Relaxed structures: YScF6

In YScF6, every Y atom was replaced by In or La. Each began in the structure of YScF6, and the atoms and the lattice relaxed within its symmetry.

InScF6 (P-3m1), held on the lattice of YScF6, relaxed in PBE (VASP):
{"group": "P-3m1", "cell": {"a": 3.873, "c": 8.433}, "sites": [["F", "2c", 0, 0, 0.2549], ["F", "2d", "1/3", "2/3", 0.057], ["F", "2d", "1/3", "2/3", 0.5432], ["In", "1a", 0, 0, 0], ["Sc", "1b", 0, 0, 0.5]]}
